Relaxed structures: LiNi2Si

Films of LiNi2Si with (110) faces were cut to different thicknesses. Each has the bulk's composition, and bare surfaces. The in-plane lattice was held at the bulk's, and all atoms relaxed.

LiNi2Si (Fm-3m), relaxed in r2SCAN+rVV10:
{"group": "Fm-3m", "cell": {"a": 5.473}, "sites": [["Li", "4a", 0, 0, 0], ["Ni", "8c", 0.25, 0.25, 0.25], ["Si", "4b", 0, 0, 0.5]]}

The (110) surface of LiNi2Si (Fm-3m), 3.9 Å film, relaxed in r2SCAN:
8
Lattice="3.8796 0 0 0 5.4865 0 0 0 14.936" pbc="T T F"
Li 1.94 2.743 5.742
Si 1.94 0 6.508
Ni 0 1.19 6.742
Ni 0 4.297 6.742
Ni 1.94 1.554 8.194
Ni 1.94 3.933 8.194
Si 0 2.743 8.428
Li 0 0 9.194

The (110) surface of LiNi2Si (Fm-3m), 3.9 Å film, relaxed in PBEsol:
8
Lattice="3.8728 0 0 0 5.4769 0 0 0 14.936" pbc="T T F"
Li 1.936 2.738 5.761
Si 1.936 0 6.504
Ni 0 1.193 6.739
Ni 0 4.284 6.739
Ni 1.936 1.546 8.197
Ni 1.936 3.931 8.197
Si 0 2.738 8.432
Li 0 0 9.175

The (110) surface of LiNi2Si (Fm-3m), 3.9 Å film, relaxed in r2SCAN+rVV10:
8
Lattice="3.8697 0 0 0 5.4726 0 0 0 14.936" pbc="T T F"
Li 1.935 2.736 5.729
Si 1.935 0 6.503
Ni 0 1.191 6.741
Ni 0 4.282 6.741
Ni 1.935 1.546 8.195
Ni 1.935 3.927 8.195
Si 0 2.736 8.433
Li 0 0 9.207

The (110) surface of LiNi2Si (Fm-3m), 5.8 Å film, relaxed in r2SCAN:
12
Lattice="3.8796 0 0 0 5.4865 0 0 0 16.872" pbc="T T F"
Li 1.94 2.743 5.838
Si 1.94 0 6.564
Ni 0 1.279 6.651
Ni 0 4.207 6.651
Li 0 0 8.436
Ni 1.94 1.444 8.436
Si 0 2.743 8.436
Ni 1.94 4.042 8.436
Ni 0 1.279 10.221
Ni 0 4.207 10.221
Si 1.94 0 10.308
Li 1.94 2.743 11.034

The (110) surface of LiNi2Si (Fm-3m), 5.8 Å film, relaxed in PBEsol:
12
Lattice="3.8728 0 0 0 5.4769 0 0 0 16.872" pbc="T T F"
Li 1.936 2.738 5.866
Si 1.936 0 6.573
Ni 0 1.282 6.65
Ni 0 4.195 6.65
Li 0 0 8.436
Ni 1.936 1.446 8.436
Si 0 2.738 8.436
Ni 1.936 4.031 8.436
Ni 0 1.282 10.222
Ni 0 4.195 10.222
Si 1.936 0 10.299
Li 1.936 2.738 11.006

The (110) surface of LiNi2Si (Fm-3m), 5.8 Å film, relaxed in r2SCAN+rVV10:
12
Lattice="3.8697 0 0 0 5.4726 0 0 0 16.872" pbc="T T F"
Li 1.935 2.736 5.809
Si 1.935 0 6.561
Ni 0 1.281 6.652
Ni 0 4.192 6.652
Li 0 0 8.436
Ni 1.935 1.44 8.436
Si 0 2.736 8.436
Ni 1.935 4.033 8.436
Ni 0 1.281 10.22
Ni 0 4.192 10.22
Si 1.935 0 10.311
Li 1.935 2.736 11.063

The (110) surface of LiNi2Si (Fm-3m), 7.7 Å film, relaxed in r2SCAN:
16
Lattice="3.8796 0 0 0 5.4865 0 0 0 18.808" pbc="T T F"
Li 1.94 2.743 5.828
Si 1.94 0 6.491
Ni 0 1.25 6.664
Ni 0 4.237 6.664
Ni 1.94 1.38 8.406
Si 0 2.743 8.414
Ni 1.94 4.106 8.406
Li 0 0 8.556
Li 1.94 2.743 10.252
Si 1.94 0 10.394
Ni 0 1.363 10.402
Ni 0 4.124 10.402
Ni 1.94 1.493 12.144
Ni 1.94 3.993 12.144
Si 0 2.743 12.317
Li 0 0 12.981

The (110) surface of LiNi2Si (Fm-3m), 7.7 Å film, relaxed in PBEsol:
16
Lattice="3.8728 0 0 0 5.4769 0 0 0 18.808" pbc="T T F"
Li 1.936 2.738 5.856
Si 1.936 0 6.499
Ni 0 1.255 6.664
Ni 0 4.222 6.664
Ni 1.936 1.383 8.403
Si 0 2.738 8.425
Ni 1.936 4.094 8.403
Li 0 0 8.553
Li 1.936 2.738 10.256
Si 1.936 0 10.383
Ni 0 1.355 10.405
Ni 0 4.121 10.405
Ni 1.936 1.484 12.144
Ni 1.936 3.993 12.144
Si 0 2.738 12.309
Li 0 0 12.952

The (110) surface of LiNi2Si (Fm-3m), 7.7 Å film, relaxed in r2SCAN+rVV10:
16
Lattice="3.8697 0 0 0 5.4726 0 0 0 18.808" pbc="T T F"
Li 1.935 2.736 5.803
Si 1.935 0 6.492
Ni 0 1.251 6.668
Ni 0 4.221 6.668
Ni 1.935 1.377 8.407
Si 0 2.736 8.421
Ni 1.935 4.095 8.407
Li 0 0 8.556
Li 1.935 2.736 10.252
Si 1.935 0 10.387
Ni 0 1.359 10.401
Ni 0 4.113 10.401
Ni 1.935 1.485 12.14
Ni 1.935 3.988 12.14
Si 0 2.736 12.317
Li 0 0 13.005

The (110) surface of LiNi2Si (Fm-3m), 9.7 Å film, relaxed in r2SCAN:
20
Lattice="3.8796 0 0 0 5.4865 0 0 0 20.744" pbc="T T F"
Li 1.94 2.743 5.835
Si 1.94 0 6.524
Ni 0 1.25 6.665
Ni 0 4.236 6.665
Ni 1.94 1.4 8.42
Si 0 2.743 8.394
Ni 1.94 4.086 8.42
Li 0 0 8.556
Si 1.94 0 10.372
Ni 0 1.407 10.372
Li 1.94 2.743 10.372
Ni 0 4.08 10.372
Li 0 0 12.188
Ni 1.94 1.4 12.324
Ni 1.94 4.086 12.324
Si 0 2.743 12.35
Ni 0 1.25 14.079
Ni 0 4.236 14.079
Si 1.94 0 14.22
Li 1.94 2.743 14.909

The (110) surface of LiNi2Si (Fm-3m), 9.7 Å film, relaxed in PBEsol:
20
Lattice="3.8728 0 0 0 5.4769 0 0 0 20.744" pbc="T T F"
Li 1.936 2.738 5.865
Si 1.936 0 6.534
Ni 0 1.254 6.666
Ni 0 4.223 6.666
Ni 1.936 1.401 8.419
Si 0 2.738 8.404
Ni 1.936 4.076 8.419
Li 0 0 8.557
Si 1.936 0 10.372
Ni 0 1.405 10.372
Li 1.936 2.738 10.372
Ni 0 4.072 10.372
Li 0 0 12.187
Ni 1.936 1.401 12.325
Si 0 2.738 12.34
Ni 1.936 4.076 12.325
Ni 0 1.254 14.078
Ni 0 4.223 14.078
Si 1.936 0 14.21
Li 1.936 2.738 14.879

The (110) surface of LiNi2Si (Fm-3m), 9.7 Å film, relaxed in r2SCAN+rVV10:
20
Lattice="3.8697 0 0 0 5.4726 0 0 0 20.744" pbc="T T F"
Li 1.935 2.736 5.813
Si 1.935 0 6.526
Ni 0 1.252 6.67
Ni 0 4.221 6.67
Ni 1.935 1.396 8.424
Si 0 2.736 8.402
Ni 1.935 4.077 8.424
Li 0 0 8.557
Si 1.935 0 10.372
Ni 0 1.402 10.372
Li 1.935 2.736 10.372
Ni 0 4.071 10.372
Li 0 0 12.187
Ni 1.935 1.396 12.32
Si 0 2.736 12.342
Ni 1.935 4.077 12.32
Ni 0 1.252 14.074
Ni 0 4.221 14.074
Si 1.935 0 14.218
Li 1.935 2.736 14.931
